Relaxed structures: Ta2WS2Se4

In Ta2WS2Se4, every W atom was replaced by Mo, Sn or Re. Each began in the structure of Ta2WS2Se4, and the atoms and the lattice relaxed within its symmetry.

Ta2WS2Se4 (P3m1), unstable to distortion according to a learned potential, relaxed in rev-vdW-DF2 (VASP):
{"group": "P3m1", "cell": {"a": 3.351, "c": 19.667}, "sites": [["S", "1b", "1/3", "2/3", 0.5748], ["S", "1b", "1/3", "2/3", 0.7292], ["Se", "1a", 0, 0, 0.2445], ["Se", "1a", 0, 0, 0.419], ["Se", "1b", "1/3", "2/3", 0.0872], ["Se", "1b", "1/3", "2/3", 0.9127], ["Ta", "1a", 0, 0, 0], ["Ta", "1b", "1/3", "2/3", 0.3317], ["W", "1a", 0, 0, 0.6521]]}

Ta2WS2Se4 (P3m1), unstable to distortion according to a learned potential, relaxed in vdW-DF2 (VASP):
{"group": "P3m1", "cell": {"a": 3.48, "c": 20.47}, "sites": [["S", "1b", "1/3", "2/3", 0.5797], ["S", "1b", "1/3", "2/3", 0.7294], ["Se", "1a", 0, 0, 0.2478], ["Se", "1a", 0, 0, 0.4171], ["Se", "1b", "1/3", "2/3", 0.0814], ["Se", "1b", "1/3", "2/3", 0.9121], ["Ta", "1a", 0, 0, 0.9968], ["Ta", "1b", "1/3", "2/3", 0.3324], ["W", "1a", 0, 0, 0.6546]]}

Ta2MoS2Se4 (P3m1), unstable to distortion according to a learned potential, relaxed in rev-vdW-DF2 (VASP):
{"group": "P3m1", "cell": {"a": 3.354, "c": 19.611}, "sites": [["Mo", "1a", 0, 0, 0.6522], ["S", "1b", "1/3", "2/3", 0.575], ["S", "1b", "1/3", "2/3", 0.7292], ["Se", "1a", 0, 0, 0.2447], ["Se", "1a", 0, 0, 0.4196], ["Se", "1b", "1/3", "2/3", 0.0869], ["Se", "1b", "1/3", "2/3", 0.912], ["Ta", "1a", 0, 0, 0.9995], ["Ta", "1b", "1/3", "2/3", 0.3322]]}

Ta2MoS2Se4 (P3m1), unstable to distortion according to a learned potential, relaxed in vdW-DF2 (VASP):
{"group": "P3m1", "cell": {"a": 3.487, "c": 20.408}, "sites": [["Mo", "1a", 0, 0, 0.6545], ["S", "1b", "1/3", "2/3", 0.5795], ["S", "1b", "1/3", "2/3", 0.7294], ["Se", "1a", 0, 0, 0.2482], ["Se", "1a", 0, 0, 0.4177], ["Se", "1b", "1/3", "2/3", 0.0811], ["Se", "1b", "1/3", "2/3", 0.9116], ["Ta", "1a", 0, 0, 0.9963], ["Ta", "1b", "1/3", "2/3", 0.3329]]}

Ta2SnS2Se4 (P3m1), unstable to distortion according to a learned potential, relaxed in rev-vdW-DF2 (VASP):
{"group": "P3m1", "cell": {"a": 3.496, "c": 19.541}, "sites": [["S", "1b", "1/3", "2/3", 0.5652], ["S", "1b", "1/3", "2/3", 0.7326], ["Se", "1a", 0, 0, 0.2471], ["Se", "1a", 0, 0, 0.4178], ["Se", "1b", "1/3", "2/3", 0.0877], ["Se", "1b", "1/3", "2/3", 0.9169], ["Sn", "1a", 0, 0, 0.649], ["Ta", "1a", 0, 0, 0.0023], ["Ta", "1b", "1/3", "2/3", 0.3327]]}

Ta2SnS2Se4 (P3m1), unstable to distortion according to a learned potential, relaxed in vdW-DF2 (VASP):
{"group": "P3m1", "cell": {"a": 3.634, "c": 20.338}, "sites": [["S", "1b", "1/3", "2/3", 0.5704], ["S", "1b", "1/3", "2/3", 0.7342], ["Se", "1a", 0, 0, 0.2491], ["Se", "1a", 0, 0, 0.4149], ["Se", "1b", "1/3", "2/3", 0.0823], ["Se", "1b", "1/3", "2/3", 0.9164], ["Sn", "1a", 0, 0, 0.6524], ["Ta", "1a", 0, 0, 0.9993], ["Ta", "1b", "1/3", "2/3", 0.3323]]}

Ta2ReS2Se4 (P3m1), unstable to distortion according to a learned potential, relaxed in rev-vdW-DF2 (VASP):
{"group": "P3m1", "cell": {"a": 3.387, "c": 19.34}, "sites": [["Re", "1a", 0, 0, 0.6513], ["S", "1b", "1/3", "2/3", 0.5771], ["S", "1b", "1/3", "2/3", 0.725], ["Se", "1a", 0, 0, 0.2463], ["Se", "1a", 0, 0, 0.4223], ["Se", "1b", "1/3", "2/3", 0.0864], ["Se", "1b", "1/3", "2/3", 0.9104], ["Ta", "1a", 0, 0, 0.9985], ["Ta", "1b", "1/3", "2/3", 0.3341]]}

Ta2ReS2Se4 (P3m1), unstable to distortion according to a learned potential, relaxed in vdW-DF2 (VASP):
{"group": "P3m1", "cell": {"a": 3.515, "c": 20.185}, "sites": [["Re", "1a", 0, 0, 0.6539], ["S", "1b", "1/3", "2/3", 0.582], ["S", "1b", "1/3", "2/3", 0.7256], ["Se", "1a", 0, 0, 0.2493], ["Se", "1a", 0, 0, 0.4197], ["Se", "1b", "1/3", "2/3", 0.0806], ["Se", "1b", "1/3", "2/3", 0.9101], ["Ta", "1a", 0, 0, 0.9955], ["Ta", "1b", "1/3", "2/3", 0.3344]]}
